GeInSbSe (P3m1)

GeInSbSe was derived from GeGaSbSe (P3m1) by replacing Ga by In.

Method
We optimised the atoms and lattice with plane-wave r2SCAN+D3(BJ) in our DFT code, keeping the symmetry. For comparison we relaxed it with the hybrid HSE06+D3(BJ) (our DFT code) and rVV10 (our DFT code).

Computing times, on virtual CPUs of a shared AMD EPYC server
Method | k-points | One run
r2SCAN+D3(BJ) (our DFT code) | 8×8×4 | 46 s on 1 CPU
r2SCAN+D3(BJ) (GPAW) | 8×8×4 | not given
rVV10 (our DFT code) | 8×8×4 | 31 s on 1 CPU
r2SCAN+rVV10 (VASP) | 8×8×4 | not given
B3PW91 (VASP) | 4×4×2 | not given
HSE06+D3(BJ) (our DFT code) | 4×4×2 | 35 s on 1 CPU
RPA@r2SCAN (VASP) | n/a | not given
One run is the wall time to compute the 4-atom cell from scratch, at fixed geometry with those k-points, plus any analysis of its bands, orbitals and charges, which differs between methods. Semilocal runs correct the energies, forces and stresses of HSE06+D3(BJ) (our DFT code) for a coarse k-mesh, and a single run's time leaves them out. The RPA's time for a cell covers about twenty starts of its program, on the primitive cell and several k-meshes, which count as one run.

Spin-orbit coupling is left out of the properties listed below, though the crystal holds Sb. HSE06+D3(BJ) (our DFT code): In tests on layered crystals, this functional made a layer's own lattice about 1% too small, and put the layers about 3% too close. The HSE06+D3(BJ) k-mesh is coarse, which can put its gap about 0.05 eV off.

Structure
The crystal is trigonal (P3m1). Its primitive cell in fractional coordinates:
a, b, c = 4.075, 4.075, 8.243 Å; α, β, γ = 90°, 90°, 120°
In 0 0 0.9925
Ge 0 0 0.3092
Se 0.6667 0.3333 0.844
Sb 0.3333 0.6667 0.4579

In has 1 Ge at 2.61 and 3 Se at 2.65 Å.

Properties
Property | r2SCAN+D3(BJ) | HSE06+D3(BJ) | rVV10
Band gap (eV) | 0.49 | 0.40 | 0.00
Formation energy (eV/atom) | −0.278 | −0.224 | −0.195
Volume per atom (Å³) | 29.64 | 27.89 | 30.52
Bulk modulus (GPa) | n/a | n/a | 32
Harmonic-mean electron mass (m_e) | n/a | 0.085 | n/a
Harmonic-mean hole mass (m_e) | 0.20 | 0.15 | n/a

In r2SCAN+D3(BJ) the gap is indirect. The hybrid B3PW91 in the program VASP disagrees on the band gap, giving 0.98 eV.

Stability
At 0 K, r2SCAN+D3(BJ) finds no imaginary vibration at the zone centre, though the machine-learned potential SevenNet-l3i5+D3(BJ) finds it unstable against strain. The RPA's numerical error is about 5 meV per atom in a crystal with a clear gap and 15 in one without, or at times three times that, so it doesn't resolve smaller differences. In RPA@r2SCAN (VASP), at the r2SCAN+D3(BJ) geometry, this crystal's formation energy from the elements is −0.243 eV/atom.